Crystal record: Be3RuTi4 (Im-3m)

Be3RuTi4 was derived from BeTi (Pm-3m) by replacing 25% of the Be by Ru in an ordered pattern.

How was it computed?
VASP relaxed the cell in PBEsol, with PBE PAW potentials (Be, Ti_sv, Ru_pv), a 450 eV cutoff, Gaussian smearing of 0.1 eV. A copy was also relaxed with the machine-learned potential PET-OMAD-S.

Computing times, on virtual CPUs of a shared Intel Xeon server
Method | k-points | One run
PBEsol (VASP) | 9×9×9 | 54 s on 1 CPU
r2SCAN (VASP) | 9×9×9 | 2.5 min on 1 CPU
PET-OMAD-S | n/a | under 1 s on 1 CPU
One run is the wall time to compute the 8-atom cell from scratch, at fixed geometry with those k-points, plus any analysis of its bands, orbitals and charges, which differs between methods.

The thermal expansion is from quasi-harmonic theory to first order, for the perfect crystal. Against 85 measured crystals, PBEsol's mean coefficient was typically 8% off in insulators and 12% in metals, mostly too low, and one time in ten a quarter off or more. The phonons were computed in supercells, with k-meshes of their own and a smearing of 0.3 eV. The learned potential's expansion is only a rough guide: typically 10% off PBEsol's, and at times a third or more. A metal's electrons add a small part, which the learned potential leaves out. The heat capacity is that of harmonic phonons and any free electrons at the static lattice, with the work of expansion. Against 97 measured crystals, PBEsol's heat capacity was typically 1.5% off, and one time in ten 5% or more.

Where are the atoms?
data_Be3RuTi4
_symmetry_space_group_name_H-M 'Im-3m'
_symmetry_Int_Tables_number 229
_cell_length_a 5.926
_cell_length_b 5.926
_cell_length_c 5.926
_cell_angle_alpha 90
_cell_angle_beta 90
_cell_angle_gamma 90
loop_
_atom_site_label
_atom_site_fract_x
_atom_site_fract_y
_atom_site_fract_z
Ru1 0 0 0
Be1 0 0 0.5
Ti1 0.25 0.25 0.25

What is known of its stability?
At 0 K, PBEsol finds no imaginary vibration at the zone centre. Its PBEsol energy of mixing from BeTi and RuTi in the Pm-3m structure is +43 meV/atom.

What does the calculation predict?
Property | Method and value
Formation energy (eV/atom) | PBEsol gives −0.256, PET-OMAD-S gives −0.246
Volume per atom (Å³) | PBEsol gives 13.01, PET-OMAD-S gives 13.01
Mean linear thermal expansion coefficient at 300 K (10⁻⁶/K) | PBEsol gives 8.00, PET-OMAD-S gives 8.70
Heat capacity at constant pressure at 300 K (J/(K·mol of atoms)) | PBEsol gives 21.2, PET-OMAD-S gives 21.1

It has no band gap in PBEsol, and the states at the Fermi level are mainly Ti d.